Relaxed structures: Bi2Sb2SeS3Te2

Sheets with different numbers of (001) layers were taken from layered Bi2Sb2SeS3Te2, stacked as in the bulk. Indices refer to the conventional cell of the ordered crystal (Pm). Each sheet stands free in vacuum, and its atoms and in-plane lattice relaxed.

A sheet of Bi2Sb2SeS3Te2 (Pm), 1 layer, relaxed in PBE+D3(BJ) (VASP):
10
Lattice="4.0815 0 0 0 7.0737 0 0 0 20.1116" pbc="T T F"
S 2.041 1.078 6.489
S 0 4.819 6.536
Bi 0 2.356 7.83
Sb 2.041 5.907 7.901
Te 0 0.012 9.984
Te 2.041 3.531 9.997
Sb 2.041 1.136 12.108
Bi 0 4.733 12.121
S 2.041 5.994 13.5
Se 0 2.265 13.657

A sheet of Bi2Sb2SeS3Te2 (Pm), 2 layers, relaxed in PBE+D3(BJ) (VASP):
20
Lattice="4.0905 0 0 0 7.09 0 0 0 29.5995" pbc="T T F"
S 2.045 1.082 6.482
S 0 4.832 6.526
Bi 0 2.363 7.823
Sb 2.045 5.924 7.877
Te 0 0.012 9.96
Te 2.045 3.543 9.987
Sb 2.045 1.141 12.067
Bi 0 4.757 12.108
S 2.045 6.004 13.489
Se 0 2.283 13.605
S 2.045 3.438 15.996
S 0 0.058 16.064
Bi 0 4.697 17.343
Sb 2.045 1.159 17.421
Te 0 2.347 19.488
Te 2.045 5.883 19.502
Sb 2.045 3.473 21.617
Bi 0 7.085 21.619
S 2.045 1.261 22.998
Se 0 4.607 23.153
